Orthorhombic RhAsTe from first principles

This crystal was built from IrAsTe (Pmn21) by replacing Ir by Rh.

The geometry is from r2SCAN (VASP, 450 eV cutoff) under symmetry constraints. Values from PBEsol (VASP) follow a separate relaxation.

Computing times, on virtual CPUs of a shared Intel Xeon server
Method | k-points | One run
r2SCAN (VASP) | 10×8×7 | not given
PBEsol (VASP) | 10×8×7 | not given
LAK (VASP) | 10×8×7 | not given
r2SCAN-L (VASP) | 10×8×7 | not given
HSE06 (VASP) | 10×8×6 | not given
HSE03 (VASP) | 6×5×4 | not given
PBEsol+DMFT (w2dynamics) | 10×8×6 | 5.8 min on 8 CPUs
One run is the wall time to compute the 6-atom cell from scratch, at fixed geometry with those k-points, plus any analysis of its bands, orbitals and charges, which differs between methods. HSE06 (VASP) takes its exact exchange from every second k-point along each axis. DMFT's k-points and times are for primitive cells, which can have fewer atoms, and one run covers its bands and all the iterations of its loop.

The thermal expansion is from quasi-harmonic theory to first order, for the perfect crystal. Against 74 measured crystals, r2SCAN's mean coefficient was typically 10% off, and one time in ten 30% or more. PBEsol's was no worse, at 9% and 21%. The phonons were computed in supercells, with k-meshes of their own and a smearing of 0.3 eV. The learned potential's expansion is only a rough guide: typically 10% off PBEsol's, and at times a third or more. A metal's electrons add a small part, which the learned potential leaves out. The heat capacity is that of harmonic phonons and any free electrons at the static lattice, with the work of expansion. Against 65 measured crystals, the heat capacity in r2SCAN or PBEsol was typically 1.5% off, and one time in ten 5% or more.

The crystal is orthorhombic (Pmn21). Its primitive cell in POSCAR format:
RhAsTe
1.0
3.9076 0 0
0 5.0813 0
0 0 6.2176
As Te Rh
2 2 2
Direct
0 0.033 0.3643
0.5 0.967 0.8643
0 0.4535 0.62
0.5 0.5465 0.12
0 0.2314 0.9995
0.5 0.7686 0.4995

Method | Formation energy (eV/atom) | Volume per atom (Å³) | Mean linear thermal expansion coefficient at 300 K (10⁻⁶/K) | Heat capacity at constant pressure at 300 K (J/(K·mol of atoms))
r2SCAN | −0.543 | 20.58 | 7.71 | 23.7
PBEsol | −0.498 | 20.13 | 7.47 | 23.7

It has no band gap in r2SCAN, and the states at the Fermi level are mainly Rh d and Te p. It has none in HSE06 either. Dynamical mean-field theory (PBEsol+DMFT in w2dynamics; U = 4.5 eV and J = 0.67 eV on Rh d; a static U of 2 eV on As p and 2 eV on Te p) describes the paramagnet at 600 K. Such results depend on U and J, and some true Mott insulators stay metals. The paramagnet is a Fermi liquid. It has a mass enhancement of 1.0 and no large unscreened d moment.

At 0 K, r2SCAN finds no imaginary vibration at the zone centre.